Relaxed structures from a DFT study of Ir on Ga's site in Ga2O3 (C2/m)

They can include metastable forms and reference structures, such as a clean host or a free molecule. Learned potentials proposed many of the starting structures, and made any amorphous part.

A periodic cell (Ga31IrO48), relaxed in r2SCAN:
80
Lattice="7.5168 1.5199 -5.6385 -6.1282 7.5993 -0.0024 4.7396 7.5993 5.6432" pbc="T T T"
O 3.43 6.032 -5.319
Ga 5.289 6.034 -4.657
Ga 5.432 3 -4.584
O 7.371 2.929 -4.178
O 1.258 7.739 -4.198
Ga 8.229 4.524 -3.951
Ga 2.127 6.152 -3.959
Ir 2.763 9.133 -3.813
O 4.986 4.547 -3.458
O 4.621 7.747 -3.478
O 4.993 1.534 -3.422
O 2.582 3.054 -2.245
O 2.554 6.094 -2.163
O 8.71 7.622 -2.2
O 2.551 12.207 -2.162
O 2.305 9.147 -1.896
Ga 5.386 4.626 -1.67
Ga -0.67 6.063 -1.691
Ga 5.308 7.647 -1.707
Ga -0.58 9.166 -1.683
Ga 5.319 10.612 -1.705
O 0.305 4.546 -1.368
O 6.372 6.167 -1.447
O 6.373 9.125 -1.439
O 6.381 12.092 -1.442
O 0.248 10.745 -1.267
Ga 2.248 1.494 -1.196
O 0.236 7.581 -1.247
Ga 2.194 4.551 -1.056
Ga 8.316 6.129 -1.033
Ga 8.321 9.116 -1.019
Ga 2.14 7.576 -0.925
Ga 2.147 10.722 -0.934
O 4.061 4.589 -0.356
O -1.998 5.991 -0.378
O -1.982 9.168 -0.39
O 4.057 7.614 -0.321
O 10.262 9.115 -0.335
O 4.064 10.671 -0.327
O 4.118 13.709 -0.338
O -3.973 7.583 -0.009
O 2.014 3.053 0.324
O 8.185 7.616 0.318
O 2.004 6.078 0.396
O 8.187 10.618 0.356
O 2.015 12.21 0.396
O 2.004 9.137 0.519
Ga -2.155 7.589 0.826
Ga -2.273 10.643 0.98
Ga 3.962 12.194 1.047
Ga 3.899 6.081 1.072
Ga 3.896 9.132 1.092
Ga 4.056 15.256 1.052
O 5.811 6.047 1.331
O 5.824 9.137 1.334
O -0.34 4.544 1.411
O -0.398 10.586 1.445
O 5.878 12.21 1.357
O -0.369 7.569 1.452
Ga 6.803 7.591 1.555
Ga 6.83 10.661 1.626
Ga 0.672 6.052 1.692
Ga 0.644 9.091 1.739
Ga 0.638 12.112 1.658
O 3.524 4.526 2.194
O 3.599 7.589 2.241
O -2.895 8.961 2.165
O 3.602 10.686 2.214
O 3.669 13.731 2.179
O 1.25 15.158 3.272
O 1.179 12.091 3.414
O 1.181 9.098 3.477
Ga 4.093 7.574 4.016
Ga 4.058 10.622 3.982
Ga -2.108 12.119 3.961
O 5.069 9.113 4.223
O -1.08 13.619 4.216
Ga 0.829 13.652 4.471
Ga 0.789 10.595 4.623
O 2.743 10.585 5.299

A periodic cell (Ga31IrO48, atomic moments summing to 1.9 μB), relaxed in r2SCAN:
80
Lattice="7.5168 1.5199 -5.6385 -6.1282 7.5993 -0.0024 4.7396 7.5993 5.6432" pbc="T T T"
O 3.424 6.079 -5.32
Ga 5.337 3.046 -4.587
Ga 5.311 6.061 -4.623
O 7.193 3.069 -4.239
O 1.181 7.728 -4.221
Ga 8.211 4.537 -3.96
Ga 2.124 6.172 -3.969
Ir 2.607 9.165 -3.831
O 4.921 7.617 -3.48
O 4.935 1.54 -3.422
O 4.912 4.579 -3.439
O 2.584 3.059 -2.228
O 2.554 6.112 -2.175
O 8.71 7.617 -2.198
O 2.571 12.183 -2.175
O 2.426 9.147 -1.942
Ga 5.401 4.593 -1.675
Ga -0.656 6.08 -1.689
Ga 5.397 7.607 -1.685
Ga -0.636 9.152 -1.684
Ga 5.35 10.61 -1.696
O 0.317 4.558 -1.371
O 6.417 6.106 -1.391
O 6.404 9.127 -1.416
O 6.391 12.107 -1.438
O 0.28 7.607 -1.301
O 0.276 10.699 -1.307
Ga 2.237 1.517 -1.144
Ga 2.211 4.563 -1.054
Ga 8.339 6.113 -1.038
Ga 8.332 9.125 -1.031
Ga 2.172 7.569 -0.93
Ga 2.169 10.724 -0.93
O 4.079 4.579 -0.353
O -1.996 6.038 -0.396
O -1.997 9.143 -0.367
O 4.092 7.614 -0.337
O 10.231 9.124 -0.346
O 4.086 10.669 -0.327
O 4.112 13.704 -0.34
O -4.009 7.579 0.082
O 2.023 3.043 0.335
O 8.181 7.614 0.328
O 2.029 6.083 0.391
O 8.171 10.643 0.351
O 2.03 12.197 0.396
O 2.034 9.143 0.472
Ga -2.13 7.562 0.903
Ga -2.263 10.629 1.006
Ga 3.995 15.261 1.05
Ga 3.921 6.082 1.069
Ga 3.927 9.136 1.083
Ga 3.964 12.196 1.058
O -0.304 4.56 1.388
O 5.824 6.075 1.352
O -0.305 7.601 1.416
O 5.842 9.148 1.352
O -0.371 10.604 1.423
O 5.876 12.224 1.364
Ga 6.826 7.61 1.596
Ga 6.83 10.68 1.644
Ga 0.689 6.065 1.689
Ga 0.687 9.12 1.719
Ga 0.647 12.136 1.652
O 3.543 4.533 2.198
O 3.6 7.599 2.231
O -2.832 8.968 2.173
O 3.611 10.681 2.218
O 3.639 13.729 2.187
O 1.224 15.184 3.333
O 1.172 12.119 3.408
O 1.192 9.118 3.467
Ga 4.073 7.591 4.014
Ga 4.05 10.639 3.996
Ga -2.1 12.135 3.969
O 5.059 9.123 4.246
O -1.084 13.643 4.233
Ga 0.835 13.657 4.502
Ga 0.794 10.626 4.609
O 2.704 10.643 5.284

A periodic cell (Ga31IrO48, charge +2, atomic moments summing to 1.9 μB), relaxed in r2SCAN:
80
Lattice="7.5168 1.5199 -5.6385 -6.1282 7.5993 -0.0024 4.7396 7.5993 5.6432" pbc="T T T"
O 3.44 6.04 -5.324
Ga 5.302 6.014 -4.68
Ga 5.341 2.998 -4.618
O 7.467 2.876 -4.174
O 1.346 7.788 -4.182
Ga 2.155 6.107 -3.956
Ga 8.252 4.568 -3.945
Ir 2.729 9.131 -3.805
O 5.018 4.529 -3.469
O 4.585 7.767 -3.475
O 5.001 1.535 -3.434
O 2.588 3.063 -2.253
O 2.558 6.106 -2.166
O 8.714 7.612 -2.183
O 2.543 12.192 -2.157
O 2.475 9.145 -1.966
Ga 5.406 4.6 -1.672
Ga -0.65 6.081 -1.673
Ga 5.313 7.635 -1.697
Ga -0.647 9.157 -1.674
Ga 5.317 10.615 -1.701
O 6.366 9.124 -1.465
O 6.376 12.096 -1.465
O 0.304 4.552 -1.365
O 6.368 6.153 -1.447
O 0.288 7.619 -1.307
O 0.29 10.695 -1.341
Ga 2.222 1.532 -1.189
Ga 2.199 4.555 -1.064
Ga 8.302 6.127 -1.024
Ga 8.296 9.115 -1.038
Ga 2.153 7.547 -0.889
Ga 2.151 10.743 -0.889
O 4.075 4.571 -0.364
O -2.011 6.035 -0.371
O -2.022 9.131 -0.376
O 4.05 7.615 -0.325
O 10.252 9.114 -0.324
O 4.055 10.67 -0.333
O 4.11 13.72 -0.323
O -4.04 7.584 0.096
O 2.014 3.043 0.318
O 8.159 7.621 0.336
O 8.164 10.621 0.339
O 2.012 6.059 0.395
O 2.005 9.141 0.439
O 2.008 12.221 0.407
Ga -2.099 7.584 0.867
Ga -2.269 10.658 0.978
Ga 3.958 15.253 1.03
Ga 3.905 6.075 1.075
Ga 3.908 9.133 1.086
Ga 3.955 12.203 1.059
O 5.821 9.134 1.347
O 5.872 12.215 1.344
O -0.337 4.553 1.409
O 5.804 6.057 1.362
O -0.322 7.574 1.429
O -0.389 10.58 1.403
Ga 6.795 7.594 1.598
Ga 6.814 10.659 1.621
Ga 0.696 6.052 1.708
Ga 0.677 9.105 1.72
Ga 0.623 12.116 1.662
O 3.518 4.524 2.197
O 3.573 7.594 2.228
O -2.937 8.938 2.162
O 3.592 10.682 2.205
O 3.694 13.754 2.193
O 1.212 15.171 3.345
O 1.186 12.089 3.41
O 1.193 9.095 3.461
Ga 4.064 7.576 3.998
Ga 4.055 10.627 3.971
Ga -2.118 12.127 3.968
O 5.052 9.109 4.266
O -1.09 13.63 4.269
Ga 0.825 13.626 4.468
Ga 0.781 10.59 4.596
O 2.743 10.576 5.297

A periodic cell (Ga31IrO48, charge +4), relaxed in r2SCAN:
80
Lattice="7.5168 1.5199 -5.6385 -6.1282 7.5993 -0.0024 4.7396 7.5993 5.6432" pbc="T T T"
O 3.451 6.061 -5.334
Ga 5.318 6.013 -4.688
Ga 5.231 3.009 -4.635
O 7.531 2.845 -4.16
O 1.402 7.831 -4.168
Ga 2.192 6.08 -3.953
Ga 8.285 4.612 -3.937
Ir 2.73 9.136 -3.809
O 5.018 4.53 -3.475
O 4.591 7.777 -3.483
O 4.991 1.543 -3.438
O 2.596 3.092 -2.268
O 2.575 6.129 -2.166
O 8.722 7.612 -2.169
O 2.559 12.187 -2.154
O 2.634 9.145 -2.027
Ga 5.42 4.588 -1.682
Ga -0.635 6.098 -1.671
Ga 5.321 7.628 -1.692
Ga -0.662 9.156 -1.676
Ga 5.322 10.63 -1.7
Ga 5.386 13.662 -1.653
O 6.358 9.129 -1.491
O 6.374 12.114 -1.48
O 0.309 4.565 -1.362
O 6.369 6.143 -1.439
O 0.342 7.644 -1.367
O 0.34 10.671 -1.405
Ga 2.236 1.591 -1.199
Ga 2.211 4.569 -1.064
Ga 8.271 9.124 -1.058
Ga 8.291 6.133 -1.022
Ga 2.165 10.783 -0.85
Ga 2.167 7.52 -0.843
O 4.093 4.561 -0.367
O -2.013 6.078 -0.366
O -2.031 9.111 -0.37
O 4.056 7.622 -0.321
O 10.233 9.124 -0.311
O 4.058 10.674 -0.333
O 4.094 13.735 -0.31
O -4.071 7.599 0.173
O 2.026 3.042 0.316
O 8.117 7.632 0.34
O 8.123 10.633 0.318
O 2.033 6.044 0.403
O 2.018 9.151 0.381
O 2.011 12.237 0.414
Ga -2.027 7.591 0.911
Ga -2.252 10.674 0.98
Ga 3.852 15.258 1.014
Ga 3.92 6.073 1.086
Ga 3.924 9.138 1.085
Ga 3.951 12.224 1.075
O 5.864 12.236 1.339
O -0.329 4.562 1.41
O 5.802 6.065 1.406
O -0.254 7.581 1.395
O 5.817 9.137 1.376
O -0.368 10.58 1.36
Ga 6.783 7.601 1.632
Ga 6.788 10.671 1.615
Ga 0.724 6.048 1.724
Ga 0.713 9.124 1.711
Ga 0.62 12.121 1.66
O 3.527 4.531 2.207
O 3.573 7.604 2.234
O -2.932 8.936 2.151
O 3.597 10.682 2.208
O 3.678 13.778 2.201
O 1.203 12.083 3.398
O 1.171 15.185 3.408
O 1.206 9.101 3.451
Ga 4.043 7.59 4.007
Ga 4.051 10.641 3.98
O 5.053 9.115 4.343
O -1.089 13.652 4.345
Ga 0.844 13.591 4.453
Ga 0.773 10.592 4.575
O 2.733 10.579 5.299

A periodic cell (Ga31IrO48, charge -2), relaxed in r2SCAN:
80
Lattice="7.5168 1.5199 -5.6385 -6.1282 7.5993 -0.0024 4.7396 7.5993 5.6432" pbc="T T T"
O 3.388 6.07 -5.278
Ga 5.296 2.999 -4.581
Ga 5.334 6.015 -4.648
O 7.174 2.887 -4.185
O 1.04 7.732 -4.176
Ga 8.222 4.391 -3.984
Ga 2.062 6.211 -3.966
O 4.916 4.536 -3.451
O 5.131 7.506 -3.526
O 4.839 1.513 -3.432
Ir 2.238 9.113 -3.148
O 2.516 3.036 -2.205
O 2.57 6.059 -2.193
O 8.642 7.594 -2.227
O 2.562 12.189 -2.206
O 3.785 9.113 -2.122
Ga 5.366 4.624 -1.678
Ga -0.751 6.049 -1.706
Ga 5.291 7.675 -1.7
Ga -0.624 9.135 -1.725
Ga 5.298 10.579 -1.708
O 0.272 4.544 -1.412
O 6.352 6.142 -1.38
O 6.35 12.112 -1.367
O 0.215 7.547 -1.313
O 6.394 9.125 -1.348
O 0.217 10.721 -1.31
Ga 8.268 6.099 -1.051
Ga 2.14 7.603 -1.062
Ga 8.282 9.123 -1.069
Ga 2.141 10.639 -1.084
Ga 2.237 1.471 -1.03
Ga 2.164 4.541 -1.033
O 4.051 4.577 -0.356
O -2.034 5.991 -0.398
O 10.16 9.122 -0.367
O -1.981 9.161 -0.425
O 4.067 13.721 -0.362
O 4.054 7.531 -0.261
O 4.056 10.728 -0.285
O 2.034 3.009 0.347
O -4.012 7.597 0.273
O 8.129 7.611 0.339
O 2.008 9.121 0.332
O 2 12.2 0.338
O 1.982 6.059 0.36
O 8.128 10.653 0.358
Ga -2.235 7.592 1.009
Ga -2.161 10.663 0.967
Ga 3.91 12.183 1.022
Ga 3.907 15.23 1.04
Ga 3.878 6.096 1.077
Ga 3.884 9.129 1.059
O -0.265 4.424 1.329
O 5.802 6.091 1.388
O -0.305 7.573 1.358
O 5.792 9.166 1.379
O -0.261 10.675 1.367
O 5.818 12.245 1.404
Ga 0.621 6.004 1.645
Ga 6.783 7.63 1.632
Ga 0.651 9.109 1.653
Ga 6.793 10.7 1.666
Ga 0.705 12.196 1.677
O -2.4 9.192 2.106
O 3.561 4.561 2.193
O 3.514 10.657 2.216
O 3.511 13.684 2.174
O 3.543 7.62 2.261
O 1.131 9.127 3.426
O 1.148 15.183 3.38
O 1.125 12.161 3.461
Ga 4.044 7.594 4.042
Ga 4.021 10.617 3.975
Ga -2.116 12.135 3.968
O 5.028 9.12 4.293
O -1.124 13.653 4.291
Ga 0.744 10.635 4.602
Ga 0.794 13.712 4.639
O 2.678 10.594 5.276

A periodic cell (Ga31IrO48, charge -2, atomic moments summing to 1.9 μB), relaxed in r2SCAN:
80
Lattice="7.5168 1.5199 -5.6385 -6.1282 7.5993 -0.0024 4.7396 7.5993 5.6432" pbc="T T T"
O 3.391 6.077 -5.272
Ga 5.338 6.012 -4.651
Ga 5.294 3.003 -4.586
O 7.153 2.91 -4.185
O 1.021 7.689 -4.189
Ga 8.212 4.393 -3.975
Ga 2.048 6.199 -3.969
O 4.907 4.538 -3.452
O 5.201 7.498 -3.527
O 4.83 1.508 -3.44
Ir 2.319 9.148 -3.096
O 2.513 3.027 -2.198
O 2.565 6.036 -2.195
O 8.635 7.603 -2.226
O 3.919 9.083 -2.214
O 2.557 12.223 -2.203
Ga 5.36 4.609 -1.682
Ga -0.755 6.053 -1.717
Ga 5.312 7.655 -1.692
Ga -0.692 9.131 -1.716
Ga 5.316 10.582 -1.703
O 0.267 4.549 -1.417
O 6.35 6.12 -1.364
O 0.212 7.564 -1.351
O 6.35 12.122 -1.357
O 6.401 9.12 -1.336
O 0.205 10.695 -1.334
Ga 2.133 7.574 -1.061
Ga 8.283 9.129 -1.066
Ga 2.133 10.674 -1.076
Ga 2.211 1.474 -1.011
Ga 2.16 4.533 -1.03
Ga 8.267 6.112 -1.047
O 4.051 4.574 -0.353
O -2.034 6.006 -0.404
O 10.153 9.122 -0.369
O -2.008 9.155 -0.413
O 4.057 13.709 -0.366
O 4.048 7.538 -0.269
O 4.052 10.709 -0.296
O -4.006 7.593 0.3
O 8.128 7.609 0.343
O 2.005 9.121 0.33
O 1.997 12.196 0.34
O 2.033 3.006 0.357
O 1.98 6.054 0.359
O 8.127 10.656 0.358
Ga -2.213 7.59 1.007
Ga -2.163 10.673 0.978
Ga 3.906 12.175 1.021
Ga 3.914 15.216 1.037
Ga 3.877 6.1 1.076
Ga 3.877 9.127 1.052
O -0.262 4.427 1.313
O -0.288 7.582 1.331
O 5.802 6.101 1.391
O 5.788 9.163 1.388
O -0.258 10.689 1.353
O 5.809 12.224 1.401
Ga 0.612 6.006 1.645
Ga 6.789 7.636 1.646
Ga 0.652 9.121 1.648
Ga 6.795 10.693 1.671
Ga 0.705 12.206 1.682
O -2.352 9.198 2.109
O 3.563 4.568 2.197
O 3.511 10.653 2.212
O 3.486 13.672 2.172
O 3.543 7.621 2.26
O 1.121 9.135 3.425
O 1.135 15.189 3.402
O 1.119 12.169 3.464
Ga 4.038 7.596 4.043
Ga 4.014 10.623 3.973
Ga -2.12 12.142 3.973
O 5.017 9.125 4.303
O -1.126 13.659 4.293
Ga 0.743 10.643 4.603
Ga 0.79 13.711 4.655
O 2.668 10.606 5.267

A periodic cell (Ga31IrO48, charge -4), relaxed in r2SCAN:
80
Lattice="7.5168 1.5199 -5.6385 -6.1282 7.5993 -0.0024 4.7396 7.5993 5.6432" pbc="T T T"
O 3.432 6.065 -5.316
Ga 5.209 3.102 -4.645
Ga 5.29 6.098 -4.584
O 7.056 3.062 -4.274
Ga 8.14 4.452 -3.96
Ir 1.648 8.579 -3.884
Ga 2.155 6.317 -3.829
O 4.655 1.619 -3.478
O 4.86 4.593 -3.406
O 4.969 7.606 -3.409
Ga -0.033 9.001 -2.291
O 8.646 7.584 -2.194
O 2.498 12.102 -2.2
O 2.523 3.048 -2.132
O 2.619 9.092 -2.08
O 2.689 5.987 -2.035
Ga 5.365 4.464 -1.639
Ga -0.681 6.102 -1.643
Ga 5.389 7.56 -1.629
Ga 5.418 10.663 -1.595
Ga 5.469 13.776 -1.54
O 6.386 6.017 -1.415
O 0.295 4.562 -1.33
O 6.376 9.097 -1.323
O 0.295 10.582 -1.349
O 6.401 12.197 -1.338
Ga 8.301 6.033 -1.06
O 0.302 7.556 -1.115
Ga 8.278 9.16 -1.104
Ga 2.317 1.454 -1.022
Ga 2.252 7.552 -0.989
Ga 2.22 10.618 -0.993
Ga 2.199 4.526 -0.929
O 10.031 9.434 -0.493
O 3.99 13.458 -0.448
O 4.107 4.537 -0.265
O -1.991 6.034 -0.336
O 4.117 10.623 -0.266
O 4.125 7.599 -0.249
O -2.058 9.149 -0.219
O 5.465 15.337 0.094
O -4.081 7.527 0.253
O 8.171 7.585 0.316
O 8.043 10.739 0.347
O 1.985 3.082 0.43
O 2.018 12.115 0.4
O 2.054 6.084 0.468
O 2.059 9.122 0.465
Ga -2.297 7.65 1.05
Ga -2.236 10.613 1.076
Ga 3.968 12.197 1.06
Ga 3.874 15.318 1.056
Ga 3.951 6.076 1.19
O 5.899 6.12 1.226
Ga 3.934 9.103 1.163
O -0.322 4.528 1.413
O 5.868 9.168 1.424
O -0.326 10.688 1.412
O -0.366 7.584 1.478
O 5.872 12.311 1.472
Ga 0.608 9.13 1.614
Ga 0.645 6.064 1.677
Ga 6.868 7.635 1.671
Ga 6.817 10.747 1.739
Ga 0.686 12.189 1.699
O 3.616 13.749 2.202
O 3.566 4.552 2.285
O 3.616 7.601 2.344
O -2.603 9.129 2.302
O 3.651 10.67 2.265
O 1.021 9.18 3.393
O 1.31 12.138 3.413
O 1.323 15.188 3.386
O -0.835 13.637 3.753
Ga 4.085 10.597 4.052
Ga 4.124 7.5 4.21
O 5.1 9.081 4.3
Ga 0.786 10.682 4.606
Ga 0.878 13.685 4.593
O 2.692 10.685 5.282

A periodic cell (Ga31IrO48, charge -3, atomic moments summing to 1 μB), relaxed in r2SCAN:
80
Lattice="7.5168 1.5199 -5.6385 -6.1282 7.5993 -0.0024 4.7396 7.5993 5.6432" pbc="T T T"
O 3.378 6.069 -5.279
Ga 5.34 6.003 -4.662
Ga 5.297 3.004 -4.575
O 7.147 2.93 -4.205
O 1.017 7.679 -4.188
Ga 8.227 4.381 -3.977
Ga 2.054 6.206 -3.955
O 5.178 7.483 -3.556
O 4.893 4.543 -3.451
O 4.841 1.507 -3.432
Ir 2.302 9.138 -3.069
O 2.505 3.031 -2.207
O 2.582 6.024 -2.19
O 8.646 7.602 -2.229
O 2.57 12.237 -2.207
O 3.987 9.105 -2.122
Ga 5.359 4.64 -1.685
Ga -0.756 6.049 -1.712
Ga 5.269 7.702 -1.714
Ga -0.585 9.139 -1.738
Ga 5.266 10.544 -1.726
Ga 5.391 13.643 -1.666
O 0.265 4.542 -1.415
O 6.338 6.16 -1.381
O 6.328 12.095 -1.366
O 0.217 7.535 -1.309
O 6.424 9.127 -1.331
O 0.212 10.744 -1.304
Ga 2.162 7.622 -1.111
Ga 8.288 9.127 -1.068
Ga 2.153 10.64 -1.122
Ga 2.245 1.471 -1.026
Ga 2.156 4.537 -1.024
Ga 8.256 6.114 -1.048
O -1.97 9.157 -0.45
O 4.052 4.574 -0.358
O -2.044 5.989 -0.415
O 10.156 9.122 -0.368
O 4.057 13.72 -0.365
O 4.044 10.742 -0.265
O 4.043 7.516 -0.238
O 2.038 3.003 0.343
O -4.015 7.6 0.29
O 8.131 7.612 0.349
O 1.989 12.215 0.335
O 1.974 6.041 0.364
O 2.003 9.119 0.356
O 8.129 10.657 0.368
Ga -2.144 10.671 0.941
Ga -2.234 7.591 1.021
Ga 3.895 12.181 1.024
Ga 3.919 15.216 1.043
Ga 3.861 6.1 1.084
Ga 3.864 9.128 1.054
O -0.257 4.417 1.314
O 5.795 6.092 1.392
O -0.303 7.575 1.356
O 5.778 9.162 1.384
O -0.251 10.681 1.365
O 5.805 12.235 1.413
Ga 0.612 6.001 1.644
Ga 6.774 7.63 1.631
Ga 0.65 9.111 1.659
Ga 6.781 10.695 1.663
Ga 0.705 12.203 1.676
O -2.363 9.216 2.074
O 3.571 4.561 2.192
O 3.502 10.653 2.228
O 3.478 13.671 2.18
O 3.535 7.621 2.277
O 1.132 9.136 3.432
O 1.128 15.18 3.386
O 1.102 12.162 3.464
Ga 4.016 10.612 3.982
Ga 4.044 7.592 4.051
O 5.031 9.117 4.291
O -1.129 13.647 4.288
Ga 0.721 10.636 4.603
Ga 0.785 13.71 4.654
O 2.661 10.603 5.265

A periodic cell (Ga31IrO48, charge -1, atomic moments summing to 0.9 μB), relaxed in r2SCAN:
80
Lattice="7.5168 1.5199 -5.6385 -6.1282 7.5993 -0.0024 4.7396 7.5993 5.6432" pbc="T T T"
O 3.396 6.085 -5.267
Ga 5.277 3.001 -4.596
Ga 5.329 6.026 -4.635
O 7.169 2.869 -4.187
O 1.038 7.747 -4.187
Ga 8.208 4.4 -3.983
Ga 2.054 6.203 -3.974
O 4.927 4.532 -3.452
O 5.147 7.521 -3.491
O 4.836 1.516 -3.435
Ir 2.23 9.11 -3.197
O 2.523 3.029 -2.199
O 2.546 6.061 -2.195
O 8.636 7.594 -2.223
O 3.718 9.107 -2.248
O 2.546 12.173 -2.202
Ga 5.364 4.592 -1.676
Ga -0.752 6.049 -1.704
Ga 5.357 7.622 -1.673
Ga -0.69 9.126 -1.707
Ga 5.367 10.623 -1.683
O 0.27 4.545 -1.411
O 6.373 6.094 -1.36
O 6.374 12.15 -1.353
O 0.218 7.562 -1.342
O 6.385 9.121 -1.346
O 0.222 10.685 -1.331
Ga 8.284 9.128 -1.072
Ga 2.213 1.473 -1.02
Ga 2.163 4.526 -1.035
Ga 8.284 6.101 -1.048
Ga 2.116 7.541 -1.009
Ga 2.122 10.693 -1.019
O 4.049 4.575 -0.354
O -2.026 6.006 -0.382
O 10.155 9.122 -0.371
O -2.002 9.159 -0.396
O 4.067 13.713 -0.361
O 4.05 7.554 -0.304
O 4.057 10.698 -0.322
O -4 7.595 0.274
O 8.125 7.61 0.336
O 2.007 9.122 0.301
O 8.123 10.655 0.35
O 2.029 3.005 0.36
O 1.986 6.054 0.365
O 2.009 12.194 0.354
Ga -2.215 7.591 1.005
Ga 3.896 9.128 1.047
Ga -2.172 10.659 0.992
Ga 3.918 12.181 1.027
Ga 3.889 15.234 1.035
Ga 3.887 6.091 1.072
O -0.273 4.43 1.333
O -0.29 7.577 1.34
O 5.803 6.1 1.385
O 5.797 9.165 1.379
O -0.263 10.68 1.358
O 5.818 12.235 1.394
Ga 6.792 7.635 1.644
Ga 0.655 9.116 1.645
Ga 0.617 6.005 1.65
Ga 6.801 10.695 1.672
Ga 0.698 12.202 1.688
O -2.389 9.176 2.142
O 3.557 4.562 2.197
O 3.545 7.621 2.24
O 3.521 10.653 2.199
O 3.527 13.691 2.173
O 1.124 9.133 3.421
O 1.157 15.191 3.392
O 1.142 12.173 3.464
Ga 4.037 7.6 4.027
Ga 4.014 10.622 3.967
Ga -2.116 12.156 3.969
O 5.017 9.125 4.299
O -1.123 13.667 4.296
Ga 0.764 10.649 4.604
Ga 0.798 13.717 4.641
O 2.679 10.6 5.278

A periodic cell (Ga31IrO48, charge -1, atomic moments summing to 2.7 μB), relaxed in r2SCAN:
80
Lattice="7.5168 1.5199 -5.6385 -6.1282 7.5993 -0.0024 4.7396 7.5993 5.6432" pbc="T T T"
O 3.413 6.096 -5.296
Ga 5.25 3.039 -4.58
Ga 5.31 6.067 -4.61
O 7.084 3.11 -4.36
O 0.961 7.532 -4.327
Ga 8.207 4.472 -3.981
Ga 2.097 6.17 -3.959
Ir 2.34 9.123 -3.851
O 4.873 1.521 -3.427
O 4.864 4.585 -3.427
O 4.964 7.604 -3.447
O 2.572 3.049 -2.21
O 2.56 6.092 -2.17
O 8.673 7.598 -2.21
O 2.557 12.139 -2.2
O 2.649 9.116 -1.914
Ga 5.405 4.562 -1.675
Ga -0.687 6.072 -1.689
Ga 5.384 7.594 -1.655
Ga -0.674 9.121 -1.695
Ga 5.387 10.633 -1.651
O 0.306 4.556 -1.364
O 6.406 6.08 -1.383
O 0.304 7.595 -1.379
O 6.391 9.112 -1.374
O 0.299 10.653 -1.396
O 6.396 12.152 -1.367
Ga 2.238 1.513 -1.101
Ga 8.321 6.07 -1.072
Ga 2.207 4.552 -1.035
Ga 2.197 7.564 -0.953
Ga 8.306 9.112 -1.045
Ga 2.189 10.671 -0.961
O -1.998 6.044 -0.37
O 10.167 9.118 -0.362
O -1.992 9.15 -0.372
O 4.049 13.656 -0.374
O 4.09 4.564 -0.343
O 4.108 7.569 -0.287
O 4.11 10.673 -0.289
O -3.989 7.603 0.146
O 8.134 7.598 0.329
O 2.041 3.039 0.35
O 2.029 6.068 0.388
O 8.129 10.639 0.359
O 2.019 12.161 0.361
O 2.026 9.119 0.472
Ga -2.192 7.592 1.004
Ga -2.214 10.637 1.034
Ga 3.922 6.077 1.085
Ga 3.898 9.126 1.11
Ga 3.947 12.175 1.062
Ga 3.865 15.203 1.057
O -0.302 4.521 1.391
O 5.828 6.074 1.372
O -0.301 7.582 1.368
O 5.816 9.14 1.379
O -0.309 10.645 1.372
O 5.846 12.205 1.412
Ga 6.801 7.61 1.629
Ga 0.669 6.045 1.666
Ga 0.654 9.116 1.705
Ga 6.804 10.668 1.669
Ga 0.693 12.16 1.663
O 3.563 4.551 2.218
O -2.533 9.105 2.192
O 3.57 10.663 2.241
O 3.49 13.66 2.211
O 3.574 7.592 2.257
O 1.155 12.146 3.429
O 1.22 15.193 3.36
O 1.132 9.124 3.464
Ga 4.039 7.601 4.044
Ga 4.035 10.636 4.019
Ga -2.103 12.165 3.998
O 5.055 9.123 4.239
O -1.083 13.673 4.243
Ga 0.84 13.68 4.546
Ga 0.782 10.65 4.613
O 2.66 10.663 5.27

A periodic cell (Ga31IrO48, charge +1, atomic moments summing to 0.9 μB), relaxed in r2SCAN:
80
Lattice="7.5168 1.5199 -5.6385 -6.1282 7.5993 -0.0024 4.7396 7.5993 5.6432" pbc="T T T"
O 3.44 6.038 -5.322
Ga 5.303 6.019 -4.675
Ga 5.395 2.996 -4.605
O 7.402 2.907 -4.184
O 1.288 7.76 -4.2
Ga 2.14 6.132 -3.963
Ga 8.239 4.543 -3.948
Ir 2.713 9.132 -3.813
O 5.009 4.536 -3.465
O 4.595 7.761 -3.474
O 4.994 1.533 -3.429
O 2.589 3.055 -2.244
O 2.558 6.1 -2.17
O 8.716 7.616 -2.191
O 2.549 12.199 -2.161
O 2.437 9.147 -1.935
Ga 5.406 4.607 -1.673
Ga -0.65 6.078 -1.679
Ga 5.316 7.639 -1.705
Ga -0.627 9.16 -1.677
Ga 5.324 10.613 -1.705
O 6.374 9.124 -1.452
O 6.384 12.094 -1.454
O 0.309 4.551 -1.366
O 6.375 6.157 -1.45
O 0.274 7.61 -1.281
O 0.279 10.709 -1.308
Ga 2.232 1.514 -1.174
Ga 2.202 4.554 -1.063
Ga 8.313 6.127 -1.028
Ga 8.311 9.115 -1.03
Ga 2.16 7.561 -0.913
Ga 2.161 10.732 -0.913
O 4.075 4.578 -0.362
O -1.994 6.019 -0.369
O -2 9.149 -0.373
O 4.063 7.613 -0.323
O 10.258 9.113 -0.333
O 4.069 10.671 -0.328
O 4.12 13.713 -0.331
O -4.006 7.585 0.056
O 2.016 3.049 0.324
O 8.179 7.617 0.329
O 8.182 10.621 0.346
O 2.015 6.07 0.393
O 2.017 12.215 0.401
O 2.013 9.14 0.469
Ga -2.123 7.588 0.86
Ga -2.265 10.654 0.98
Ga 4.012 15.253 1.038
Ga 3.911 6.079 1.071
Ga 3.913 9.133 1.086
Ga 3.963 12.199 1.054
O 5.816 6.055 1.346
O 5.832 9.135 1.343
O -0.334 4.55 1.41
O -0.339 7.573 1.444
O -0.387 10.584 1.425
O 5.88 12.21 1.352
Ga 6.81 7.594 1.586
Ga 6.831 10.659 1.626
Ga 0.692 6.052 1.699
Ga 0.672 9.099 1.723
Ga 0.637 12.116 1.663
O 3.528 4.527 2.195
O 3.589 7.593 2.23
O -2.92 8.952 2.166
O 3.6 10.683 2.207
O 3.687 13.743 2.189
O 1.236 15.168 3.321
O 1.189 12.095 3.416
O 1.193 9.097 3.465
Ga 4.08 7.575 4.001
Ga 4.061 10.627 3.973
Ga -2.106 12.125 3.964
O 5.06 9.111 4.24
O -1.08 13.627 4.237
Ga 0.832 13.643 4.483
Ga 0.79 10.593 4.606
O 2.747 10.582 5.296
